Relaxed structures: SiGe

Hydrostatic pressure was applied to SiGe. The atoms and the lattice relaxed at each pressure.

SiGe (P-6m2), at 0.5 GPa, relaxed in PBE (GPAW):
{"group": "P-6m2", "cell": {"a": 3.943, "c": 13.032}, "sites": [["Ge", "2g", 0, 0, 0.4047], ["Ge", "2h", "1/3", "2/3", 0.337], ["Si", "2g", 0, 0, 0.0916], ["Si", "2h", "1/3", "2/3", 0.15]]}

SiGe (P-6m2), at 1 GPa, relaxed in PBE (GPAW):
{"group": "P-6m2", "cell": {"a": 3.935, "c": 13.004}, "sites": [["Ge", "2g", 0, 0, 0.4047], ["Ge", "2h", "1/3", "2/3", 0.3369], ["Si", "2g", 0, 0, 0.0917], ["Si", "2h", "1/3", "2/3", 0.15]]}

SiGe (P-6m2), at 1.5 GPa, relaxed in PBE (GPAW):
{"group": "P-6m2", "cell": {"a": 3.926, "c": 12.978}, "sites": [["Ge", "2g", 0, 0, 0.4047], ["Ge", "2h", "1/3", "2/3", 0.3369], ["Si", "2g", 0, 0, 0.0917], ["Si", "2h", "1/3", "2/3", 0.15]]}

SiGe (P-6m2), at 2 GPa, relaxed in PBE (GPAW):
{"group": "P-6m2", "cell": {"a": 3.918, "c": 12.953}, "sites": [["Ge", "2g", 0, 0, 0.4048], ["Ge", "2h", "1/3", "2/3", 0.3369], ["Si", "2g", 0, 0, 0.0917], ["Si", "2h", "1/3", "2/3", 0.15]]}
